Magnetic moments of Er5Pr3Ni2Sn2 (F-43m)

The starting structure is that of Er4PtCd (F-43m), with the Er on one of its sites replaced by Pr, Pt replaced by Ni, and Cd replaced by Sn.

VASP relaxed the atoms and the lattice in PBE, with PBE PAW potentials (Ni_pv, Sn_d, Pr_3, Er_3), a 520 eV cutoff, Gaussian smearing of 0.1 eV and 4×4×4 k-points along the computed cell's own vectors. The spins are collinear and spin–orbit coupling is left out, so no moment has an orbital part. An atom's moment is the part within a sphere round it, so the atoms' moments needn't add up to the cell's.

Computing times, on virtual CPUs of a shared server
Method | k-points | Work | Runs | Total CPU time
PBE (VASP) | 4×4×4 | 1 cell of 24 atoms, relaxed | 4 | 8.6 h
A total includes any relaxation, mostly from another method's geometry, and further runs for band edges, spin states, other properties or references, whose cells and meshes can differ.

The 4f electrons of Pr are frozen in the core, as in Pr³⁺, so no computed moment includes theirs. By Hund's rules the free ion has 3.2 μB, from spin and orbit together, and a crystal's field can lower that. The 4f electrons of Er are frozen in the core, as in Er³⁺, so no computed moment includes theirs. By Hund's rules the free ion has 9 μB, from spin and orbit together, and a crystal's field can lower that. The PBE formation energy is against the pure elements, each relaxed by the same method, and has no fitted corrections. In a test on known compounds, such values lay typically 0.05 eV per atom from measured enthalpies, and over 0.18 in one case of ten. It doesn't show whether the crystal is stable against other compounds.

The crystal is cubic (F-43m). Its 24-atom cell in POSCAR format:
Er5Pr3Ni2Sn2
1.0
0 6.8392 6.8392
6.8392 0 6.8392
6.8392 6.8392 0
Ni Sn Pr Er
4 4 6 10
Direct
0.8576 0.4272 0.8576
0.4272 0.8576 0.8576
0.8576 0.8576 0.4272
0.8576 0.8576 0.8576
0.4159 0.7522 0.4159
0.7522 0.4159 0.4159
0.4159 0.4159 0.7522
0.4159 0.4159 0.4159
0.4433 0.0567 0.4433
0.0567 0.4433 0.0567
0.4433 0.0567 0.0567
0.0567 0.4433 0.4433
0.0567 0.0567 0.4433
0.4433 0.4433 0.0567
0.652 0.0441 0.652
0.0441 0.652 0.652
0.652 0.652 0.0441
0.652 0.652 0.652
0.8138 0.1862 0.8138
0.1862 0.8138 0.1862
0.8138 0.1862 0.1862
0.1862 0.8138 0.8138
0.1862 0.1862 0.8138
0.8138 0.8138 0.1862

Spin moments in μB, without the 4f electrons of Pr and Er, in the same order of atoms:
PBE: 0.00 0.00 0.00 0.00 0.00 0.00 0.00 0.00 0.00 0.00 0.00 0.00 0.00 0.00 0.00 0.00 0.00 0.00 0.00 0.00 0.00 0.00 0.00 0.00

Net spin moment of the 24-atom cell, without the 4f electrons of Pr and Er: PBE gives 0.00 μB
Formation energy: PBE gives −0.389 eV/atom
Volume: PBE gives 26.66 Å³ per atom

In PBE the state given has no atom with a moment of 0.1 μB or more, and no gap or one of under 0.1 eV. Its spins started with sizes of 1.5 μB on Ni. The crystal was first relaxed from a start with parallel spins, and two other patterns of signs were then tried at that geometry. Both ended with much the same moments as the first. An order that wasn't tried may lie lower. The relaxation kept the symmetry of the atoms and their starting spins. Any distortions of under 0.02 Å were then averaged out.